Relaxed structures: GeSb2SeTe3

In GeSb2SeTe3, one Ge atom in 6 (next to 3 Te) was replaced by Li or In. All runs used one cell of 42 atoms, in which the atoms and the lattice relaxed.

GeSb2SeTe3 (Cm), relaxed in rVV10:
{"group": "Cm", "cell": {"a": 7.434, "b": 4.287, "c": 27.624, "beta": 95.04}, "sites": [["Ge", "2a", 0.2168, 0.5, 0.1508], ["Ge", "2a", 0.2177, 0, 0.6521], ["Sb", "2a", 0.0005, 0, 0.0026], ["Sb", "2a", 0.0012, 0.5, 0.5037], ["Sb", "2a", 0.2847, 0, 0.8525], ["Sb", "2a", 0.2851, 0.5, 0.3533], ["Se", "2a", 0.0642, 0, 0.194], ["Se", "2a", 0.4338, 0.5, 0.7992], ["Te", "2a", 0.0679, 0.5, 0.7045], ["Te", "2a", 0.143, 0.5, 0.9293], ["Te", "2a", 0.1438, 0, 0.431], ["Te", "2a", 0.3548, 0, 0.0678], ["Te", "2a", 0.3555, 0.5, 0.5688], ["Te", "2a", 0.4312, 0, 0.2902]]}

GeSb2SeTe3 (Cm), relaxed in r2SCAN+rVV10:
{"group": "Cm", "cell": {"a": 7.246, "b": 4.181, "c": 27.573, "beta": 94.93}, "sites": [["Ge", "2a", 0.2157, 0.5, 0.1474], ["Ge", "2a", 0.2165, 0, 0.649], ["Sb", "2a", 0.0003, 0, 0.0029], ["Sb", "2a", 0.0015, 0.5, 0.5047], ["Sb", "2a", 0.2855, 0, 0.8551], ["Sb", "2a", 0.2861, 0.5, 0.3568], ["Se", "2a", 0.0627, 0, 0.1894], ["Se", "2a", 0.4347, 0.5, 0.8022], ["Te", "2a", 0.0666, 0.5, 0.7005], ["Te", "2a", 0.1432, 0.5, 0.9297], ["Te", "2a", 0.1444, 0, 0.4321], ["Te", "2a", 0.3547, 0, 0.0673], ["Te", "2a", 0.3558, 0.5, 0.569], ["Te", "2a", 0.4323, 0, 0.294]]}

Li substituting for Ge (next to 3 Te) in GeSb2SeTe3 (Cm), 1 in 6, relaxed in rVV10:
42
Lattice="-6.4246 3.7164 0.0041 6.4184 3.7056 -0.0082 -2.1127 -1.2198 -27.4014" pbc="T T T"
Te 0.029 4.967 -25.463
Te -2.115 1.246 -25.443
Te 2.159 1.254 -25.448
Sb 0.022 0.015 -23.299
Sb -2.123 3.725 -23.306
Sb 2.161 3.721 -23.303
Se -4.234 2.506 -21.837
Se 0.001 2.494 -21.841
Se -2.127 6.179 -21.841
Te -2.114 1.217 -19.252
Te 2.134 1.27 -19.257
Te 0.067 4.989 -19.275
Ge -6.397 3.731 -17.959
Li -2.105 3.735 -17.984
Ge 2.164 3.726 -17.967
Te -4.251 2.496 -15.627
Te -0.027 2.499 -15.636
Te -2.136 6.153 -15.636
Sb -2.135 1.25 -13.837
Sb -0.002 4.949 -13.843
Sb -4.272 4.952 -13.837
Te -2.14 3.715 -11.859
Te 0.005 0.003 -11.802
Te 2.142 3.712 -11.806
Sb -4.294 2.472 -9.692
Sb 0.013 2.466 -9.692
Sb 4.279 2.488 -9.696
Te 2.142 1.237 -7.954
Te -0.002 4.949 -7.953
Te -2.139 1.24 -7.949
Se -6.417 3.719 -5.327
Se -2.133 3.719 -5.331
Se 2.144 3.714 -5.336
Ge -4.274 2.483 -4.122
Ge 0.009 2.477 -4.131
Ge 4.287 2.478 -4.135
Te -2.145 1.243 -1.865
Te -4.283 4.946 -1.865
Te -0.002 4.949 -1.858
Sb 0.001 0.002 -0.052
Sb 2.14 3.709 -0.056
Sb -2.146 3.711 -0.039

Li substituting for Ge (next to 3 Te) in GeSb2SeTe3 (Cm), 1 in 6, relaxed in r2SCAN+rVV10:
42
Lattice="-6.2721 3.6287 0.0027 6.2657 3.6175 -0.0055 -2.0711 -1.1957 -27.2889" pbc="T T T"
Te -2.075 1.206 -25.361
Te 2.093 1.221 -25.364
Te 0.021 4.845 -25.371
Sb 0.01 0.008 -23.283
Sb -2.084 3.63 -23.297
Sb 2.098 3.626 -23.286
Se -4.139 2.444 -21.839
Se -0.018 2.434 -21.84
Se -2.087 6.017 -21.84
Te -2.069 1.132 -19.099
Te 2.032 1.263 -19.102
Te 0.103 4.893 -19.117
Li -2.064 3.642 -17.873
Ge -6.251 3.639 -17.817
Ge 2.106 3.634 -17.823
Te -4.159 2.432 -15.539
Te -0.017 2.433 -15.545
Te -2.087 6.019 -15.545
Sb -2.086 1.223 -13.774
Sb -4.169 4.832 -13.774
Sb -0.008 4.829 -13.784
Te -6.268 3.63 -11.759
Te -2.091 3.626 -11.813
Te 2.09 3.624 -11.764
Sb -4.194 2.412 -9.717
Sb 0.011 2.406 -9.714
Sb 4.176 2.428 -9.717
Te -2.09 1.209 -7.984
Te 2.089 1.207 -7.987
Te -0.005 4.83 -7.987
Se -6.264 3.632 -5.2
Se -2.085 3.63 -5.203
Se 2.094 3.627 -5.206
Ge -4.172 2.424 -4.028
Ge 0.009 2.418 -4.036
Ge 4.185 2.419 -4.039
Te -2.092 1.211 -1.852
Te -4.183 4.833 -1.852
Te -0.004 4.831 -1.854
Sb -6.271 3.627 -0.067
Sb -2.094 3.624 -0.061
Sb 2.085 3.623 -0.072

In substituting for Ge (next to 3 Te) in GeSb2SeTe3 (Cm), 1 in 6, relaxed in rVV10:
42
Lattice="-6.4505 3.7384 0.0061 6.4382 3.7171 -0.0122 -2.1059 -1.2158 -27.5064" pbc="T T T"
Te -2.115 1.266 -25.597
Te 2.181 1.26 -25.604
Te 0.028 4.991 -25.6
Sb 2.174 3.744 -23.495
Sb -6.418 3.756 -23.482
Sb -2.122 3.75 -23.495
Se -4.265 2.513 -22.03
Se 0.028 2.511 -22.036
Se -2.12 6.232 -22.036
Te -2.125 1.126 -19.404
Te 2.055 1.32 -19.41
Te 0.12 5.044 -19.387
Ge 0.022 0.017 -17.925
In -2.145 3.736 -17.947
Ge 2.168 3.735 -17.931
Te -4.261 2.515 -15.612
Te -0.001 2.507 -15.612
Te -2.138 6.208 -15.612
Sb -2.131 1.259 -13.82
Sb -4.283 4.987 -13.82
Sb 0.008 4.98 -13.807
Te 0.013 0.014 -11.823
Te -2.134 3.743 -11.816
Te 2.16 3.729 -11.829
Sb -4.286 2.501 -9.672
Sb 0.01 2.498 -9.692
Sb -2.14 6.222 -9.692
Te -2.137 1.255 -7.952
Te -4.29 4.985 -7.952
Te 0.006 4.978 -7.954
Se 0.011 0.007 -5.341
Se -2.142 3.739 -5.341
Se 2.154 3.73 -5.347
Ge -4.283 2.502 -4.152
Ge 0.013 2.501 -4.153
Ge -2.136 6.223 -4.153
Te -2.154 1.242 -1.884
Te 2.14 1.238 -1.89
Te -0.013 4.968 -1.896
Sb 0.004 0.004 -0.092
Sb -2.147 3.735 -0.107
Sb 2.147 3.726 -0.098

In substituting for Ge (next to 3 Te) in GeSb2SeTe3 (Cm), 1 in 6, relaxed in r2SCAN+rVV10:
42
Lattice="-6.2855 3.6463 0.0049 6.2704 3.6202 -0.0098 -2.0589 -1.1887 -27.4683" pbc="T T T"
Te -2.07 1.227 -25.583
Te 2.113 1.223 -25.588
Te 0.019 4.861 -25.584
Sb -2.081 3.649 -23.544
Sb 2.102 3.64 -23.537
Sb -6.267 3.655 -23.527
Se -4.162 2.447 -22.092
Se 0.011 2.447 -22.097
Se -2.076 6.061 -22.097
Te -2.076 1.098 -19.256
Te 1.998 1.282 -19.261
Te 0.109 4.913 -19.243
Ge 0.015 0.012 -17.812
In -2.096 3.64 -17.808
Ge 2.103 3.636 -17.817
Te -0.007 2.449 -15.589
Te -4.145 2.457 -15.595
Te -2.083 6.045 -15.589
Sb -2.077 1.233 -13.818
Sb -4.171 4.86 -13.818
Sb 0.003 4.852 -13.794
Te 0.009 0.013 -11.826
Te -2.081 3.649 -11.825
Te 2.101 3.63 -11.831
Sb 0.008 2.433 -9.763
Sb -2.089 6.066 -9.763
Sb -4.182 2.436 -9.737
Te -2.087 1.22 -8.032
Te 2.098 1.211 -8.036
Te 0.001 4.851 -8.03
Se 0.01 0.005 -5.216
Se -2.089 3.644 -5.218
Se 2.094 3.635 -5.221
Ge -4.173 2.441 -4.061
Ge 0.013 2.438 -4.061
Ge -2.082 6.067 -4.061
Te -2.099 1.212 -1.883
Te 2.085 1.205 -1.888
Te -0.016 4.841 -1.894
Sb 0.004 0.004 -0.109
Sb -2.092 3.642 -0.119
Sb 2.09 3.631 -0.114
